Computed properties of HfTi2C (Cmmm)

The starting structure is a calculated one from the Alexandria database (agm003634847).

Method
The geometry is from r2SCAN (our DFT code, 500 eV cutoff) under symmetry constraints. Values from PBEsol (our DFT code) follow a separate relaxation.

Computing times, on virtual CPUs of a shared AMD EPYC server
Method | k-points | One run
r2SCAN (our DFT code) | 9×9×12 | 41 s on 1 CPU
r2SCAN (VASP) | 9×9×12 | not given
PBEsol (our DFT code) | 9×9×12 | 34 s on 1 CPU
MVS (VASP) | 9×9×12 | not given
LAK (VASP) | 9×9×12 | not given
HSE06 (our DFT code) | 7×7×10 | 46 s on 2 CPUs
PBEsol+DMFT (w2dynamics) | 14×12×12 | not given
One run is the wall time to compute the 4-atom cell from scratch, at fixed geometry with those k-points, plus any analysis of its bands, orbitals and charges, which differs between methods. DMFT's k-points and times are for primitive cells, which can have fewer atoms, and one run covers its bands and all the iterations of its loop.

The formation energy's elemental references include diamond-cubic C. The plasma energy is the unscreened one, from the bands' slopes on the Fermi surface, which was sampled on a fine grid of its own, and not on the k-mesh. It is not the plasmon's energy, which is shifted by transitions between bands. Among metals that have been measured, Drude fits to optical data mostly come within 10% of such values for simple and noble metals. They are up to about 40% lower for transition metals and their compounds, and lower still for strongly correlated ones. The mean over directions is a root mean square. Spin-orbit coupling can matter with Hf: in tests on metals with 5d elements, it lowered the plasma energy by 5% typically and 17% at most. The product ρλ of resistivity and mean free path follows from the Fermi surface alone, which was sampled on a fine grid of its own, and not on the k-mesh. It assumes one mean free path λ for all electrons, and gives neither ρ nor λ by itself. The smaller it is, the less resistivity a thin film's or wire's surfaces add. As a guide to real films it is rough: among metals that have been measured, fits to resistivity against thickness match it for some, and are larger for most, at times tenfold. The mean over directions is a harmonic one. Spin-orbit coupling can matter with Hf: in tests on W and Pt, it raised ρλ by 10 to 25%.

Structure
The crystal is orthorhombic, Cmmm (No. 65), with a = 4.616 Å, b = 8.762 Å, c = 3.088 Å. Its sites are C 2b (0, 1/2, 0); Ti 4j (0, 0.339, 1/2); Hf 2a (0, 0, 0).

Stability
At 0 K, PBEsol finds no imaginary vibration in a supercell of 144 atoms.

Properties
Formation energy (eV/atom): r2SCAN gives −0.537, PBEsol gives −0.474
Volume per atom (Å³): r2SCAN gives 15.61, PBEsol gives 15.19
Drude plasma energy (mean over directions), in eV: r2SCAN gives 3.82, PBEsol gives 3.85
Resistivity times mean free path, ρλ (mean over directions), in 10⁻¹⁶ Ω m²: r2SCAN gives 12.6, PBEsol gives 11.7

It has no band gap in r2SCAN, and the states at the Fermi level are mainly Ti d. It has none in HSE06 either. Dynamical mean-field theory (PBEsol+DMFT in w2dynamics; U = 3.7 eV and J = 0.57 eV on Ti d) describes the paramagnet at 600 K. Such results depend on U and J. The paramagnet is a Fermi liquid. It has a mass enhancement of 1.1 and no large unscreened d moment.